Relaxed structures: VTiCN

Hydrostatic pressure was applied to VTiCN. The atoms and the lattice relaxed at each pressure.

VTiCN (R3m), relaxed in AM05 (VASP):
{"group": "R3m", "cell": {"a": 2.944, "c": 14.5}, "sites": [["C", "3a", 0, 0, 0.9975], ["N", "3a", 0, 0, 0.5016], ["Ti", "3a", 0, 0, 0.7487], ["V", "3a", 0, 0, 0.2522]]}

VTiCN (R3m), relaxed in vdW-DF2 (VASP):
{"group": "R3m", "cell": {"a": 3.028, "c": 14.922}, "sites": [["C", "3a", 0, 0, 0.0022], ["N", "3a", 0, 0, 0.499], ["Ti", "3a", 0, 0, 0.252], ["V", "3a", 0, 0, 0.7468]]}

VTiCN (R3m), relaxed in HISS (our DFT code):
{"group": "R3m", "cell": {"a": 2.931, "c": 14.425}, "sites": [["C", "3a", 0, 0, 0.9977], ["N", "3a", 0, 0, 0.5016], ["Ti", "3a", 0, 0, 0.7479], ["V", "3a", 0, 0, 0.2528]]}

VTiCN (R3m), at 2.5 GPa, relaxed in r2SCAN (our DFT code):
{"group": "R3m", "cell": {"a": 2.955, "c": 14.561}, "sites": [["C", "3a", 0, 0, 0.9976], ["N", "3a", 0, 0, 0.5014], ["Ti", "3a", 0, 0, 0.7484], ["V", "3a", 0, 0, 0.2527]]}

VTiCN (R3m), at 2.5 GPa, relaxed in PBEsol (our DFT code):
{"group": "R3m", "cell": {"a": 2.936, "c": 14.453}, "sites": [["C", "3a", 0, 0, 0.9975], ["N", "3a", 0, 0, 0.5016], ["Ti", "3a", 0, 0, 0.7488], ["V", "3a", 0, 0, 0.2521]]}

VTiCN (R3m), at 2.5 GPa, relaxed in AM05 (VASP):
{"group": "R3m", "cell": {"a": 2.937, "c": 14.461}, "sites": [["C", "3a", 0, 0, 0.9975], ["N", "3a", 0, 0, 0.5016], ["Ti", "3a", 0, 0, 0.7488], ["V", "3a", 0, 0, 0.2521]]}

VTiCN (R3m), at 2.5 GPa, relaxed in r2SCAN+rVV10 (VASP):
{"group": "R3m", "cell": {"a": 2.954, "c": 14.552}, "sites": [["C", "3a", 0, 0, 0.0025], ["N", "3a", 0, 0, 0.4985], ["Ti", "3a", 0, 0, 0.2516], ["V", "3a", 0, 0, 0.7474]]}

VTiCN (R3m), at 2.5 GPa, relaxed in HSE06 (our DFT code):
{"group": "R3m", "cell": {"a": 2.935, "c": 14.448}, "sites": [["C", "3a", 0, 0, 0.9976], ["N", "3a", 0, 0, 0.5017], ["Ti", "3a", 0, 0, 0.7482], ["V", "3a", 0, 0, 0.2526]]}

VTiCN (R3m), at 2.5 GPa, relaxed in HISS (our DFT code):
{"group": "R3m", "cell": {"a": 2.923, "c": 14.391}, "sites": [["C", "3a", 0, 0, 0.0023], ["N", "3a", 0, 0, 0.4984], ["Ti", "3a", 0, 0, 0.2521], ["V", "3a", 0, 0, 0.7472]]}

VTiCN (R3m), at 5 GPa, relaxed in r2SCAN (our DFT code):
{"group": "R3m", "cell": {"a": 2.947, "c": 14.523}, "sites": [["C", "3a", 0, 0, 0.9976], ["N", "3a", 0, 0, 0.5014], ["Ti", "3a", 0, 0, 0.7484], ["V", "3a", 0, 0, 0.2526]]}

VTiCN (R3m), at 5 GPa, relaxed in PBEsol (our DFT code):
{"group": "R3m", "cell": {"a": 2.928, "c": 14.415}, "sites": [["C", "3a", 0, 0, 0.9975], ["N", "3a", 0, 0, 0.5016], ["Ti", "3a", 0, 0, 0.7489], ["V", "3a", 0, 0, 0.2521]]}

VTiCN (R3m), at 5 GPa, relaxed in AM05 (VASP):
{"group": "R3m", "cell": {"a": 2.929, "c": 14.423}, "sites": [["C", "3a", 0, 0, 0.9975], ["N", "3a", 0, 0, 0.5016], ["Ti", "3a", 0, 0, 0.7488], ["V", "3a", 0, 0, 0.252]]}

VTiCN (R3m), at 5 GPa, relaxed in r2SCAN+rVV10 (VASP):
{"group": "R3m", "cell": {"a": 2.947, "c": 14.514}, "sites": [["C", "3a", 0, 0, 0.9975], ["N", "3a", 0, 0, 0.5015], ["Ti", "3a", 0, 0, 0.7485], ["V", "3a", 0, 0, 0.2525]]}

VTiCN (R3m), at 5 GPa, relaxed in HSE06 (our DFT code):
{"group": "R3m", "cell": {"a": 2.928, "c": 14.412}, "sites": [["C", "3a", 0, 0, 0.9976], ["N", "3a", 0, 0, 0.5017], ["Ti", "3a", 0, 0, 0.7482], ["V", "3a", 0, 0, 0.2525]]}

VTiCN (R3m), at 5 GPa, relaxed in HISS (our DFT code):
{"group": "R3m", "cell": {"a": 2.917, "c": 14.357}, "sites": [["C", "3a", 0, 0, 0.0023], ["N", "3a", 0, 0, 0.4984], ["Ti", "3a", 0, 0, 0.2521], ["V", "3a", 0, 0, 0.7473]]}

VTiCN (R3m), at 7.5 GPa, relaxed in r2SCAN (our DFT code):
{"group": "R3m", "cell": {"a": 2.94, "c": 14.486}, "sites": [["C", "3a", 0, 0, 0.9976], ["N", "3a", 0, 0, 0.5014], ["Ti", "3a", 0, 0, 0.7484], ["V", "3a", 0, 0, 0.2525]]}

VTiCN (R3m), at 7.5 GPa, relaxed in PBEsol (our DFT code):
{"group": "R3m", "cell": {"a": 2.921, "c": 14.378}, "sites": [["C", "3a", 0, 0, 0.0025], ["N", "3a", 0, 0, 0.4984], ["Ti", "3a", 0, 0, 0.2511], ["V", "3a", 0, 0, 0.748]]}

VTiCN (R3m), at 7.5 GPa, relaxed in AM05 (VASP):
{"group": "R3m", "cell": {"a": 2.922, "c": 14.387}, "sites": [["C", "3a", 0, 0, 0.0025], ["N", "3a", 0, 0, 0.4984], ["Ti", "3a", 0, 0, 0.2511], ["V", "3a", 0, 0, 0.748]]}

VTiCN (R3m), at 7.5 GPa, relaxed in vdW-DF2 (VASP):
{"group": "R3m", "cell": {"a": 2.999, "c": 14.782}, "sites": [["C", "3a", 0, 0, 0.0022], ["N", "3a", 0, 0, 0.4989], ["Ti", "3a", 0, 0, 0.2519], ["V", "3a", 0, 0, 0.7471]]}

VTiCN (R3m), at 7.5 GPa, relaxed in r2SCAN+rVV10 (VASP):
{"group": "R3m", "cell": {"a": 2.939, "c": 14.477}, "sites": [["C", "3a", 0, 0, 0.9975], ["N", "3a", 0, 0, 0.5015], ["Ti", "3a", 0, 0, 0.7485], ["V", "3a", 0, 0, 0.2525]]}

VTiCN (R3m), at 7.5 GPa, relaxed in HSE06 (our DFT code):
{"group": "R3m", "cell": {"a": 2.921, "c": 14.377}, "sites": [["C", "3a", 0, 0, 0.9976], ["N", "3a", 0, 0, 0.5017], ["Ti", "3a", 0, 0, 0.7482], ["V", "3a", 0, 0, 0.2525]]}

VTiCN (R3m), at 7.5 GPa, relaxed in HISS (our DFT code):
{"group": "R3m", "cell": {"a": 2.91, "c": 14.325}, "sites": [["C", "3a", 0, 0, 0.9977], ["N", "3a", 0, 0, 0.5016], ["Ti", "3a", 0, 0, 0.748], ["V", "3a", 0, 0, 0.2527]]}

VTiCN (R3m), at 7.5 GPa, relaxed in LDA (CP2K):
{"group": "R3m", "cell": {"a": 2.901, "c": 14.271}, "sites": [["C", "3a", 0, 0, 0.9975], ["N", "3a", 0, 0, 0.5016], ["Ti", "3a", 0, 0, 0.749], ["V", "3a", 0, 0, 0.2519]]}
